Relaxed structures: TaSiAs

In TaSiAs, every As atom was replaced by Ge or Bi. Each began in the structure of TaSiAs, and the atoms and the lattice relaxed within its symmetry.

TaSiAs (P4/nmm), relaxed in LDA (Quantum ESPRESSO):
{"group": "P4/nmm", "origin": 2, "cell": {"a": 3.458, "c": 7.802}, "sites": [["As", "2c", 0.25, 0.25, 0.3886], ["Si", "2a", 0.25, 0.75, 0], ["Ta", "2c", 0.25, 0.25, 0.7456]]}

TaSiAs (P4/nmm), relaxed in optB88-vdW (CP2K):
{"group": "P4/nmm", "origin": 2, "cell": {"a": 3.539, "c": 7.936}, "sites": [["As", "2c", 0.25, 0.25, 0.3868], ["Si", "2a", 0.25, 0.75, 0], ["Ta", "2c", 0.25, 0.25, 0.7462]]}

TaSiGe (P4/nmm), relaxed in PBEsol (VASP):
{"group": "P4/nmm", "origin": 2, "cell": {"a": 3.441, "c": 8.046}, "sites": [["Ge", "2c", 0.25, 0.25, 0.4046], ["Si", "2a", 0.25, 0.75, 0], ["Ta", "2c", 0.25, 0.25, 0.7508]]}

TaSiGe (P4/nmm), relaxed in LDA (Quantum ESPRESSO):
{"group": "P4/nmm", "origin": 2, "cell": {"a": 3.419, "c": 7.979}, "sites": [["Ge", "2c", 0.25, 0.25, 0.4037], ["Si", "2a", 0.25, 0.75, 0], ["Ta", "2c", 0.25, 0.25, 0.7502]]}

TaSiBi (P4/nmm), relaxed in PBEsol (VASP):
{"group": "P4/nmm", "origin": 2, "cell": {"a": 3.713, "c": 8.338}, "sites": [["Bi", "2c", 0.25, 0.25, 0.3764], ["Si", "2a", 0.25, 0.75, 0], ["Ta", "2c", 0.25, 0.25, 0.7716]]}

TaSiBi (P4/nmm), relaxed in optB88-vdW (CP2K):
{"group": "P4/nmm", "origin": 2, "cell": {"a": 3.778, "c": 8.626}, "sites": [["Bi", "2c", 0.25, 0.25, 0.3706], ["Si", "2a", 0.25, 0.75, 0], ["Ta", "2c", 0.25, 0.25, 0.7784]]}
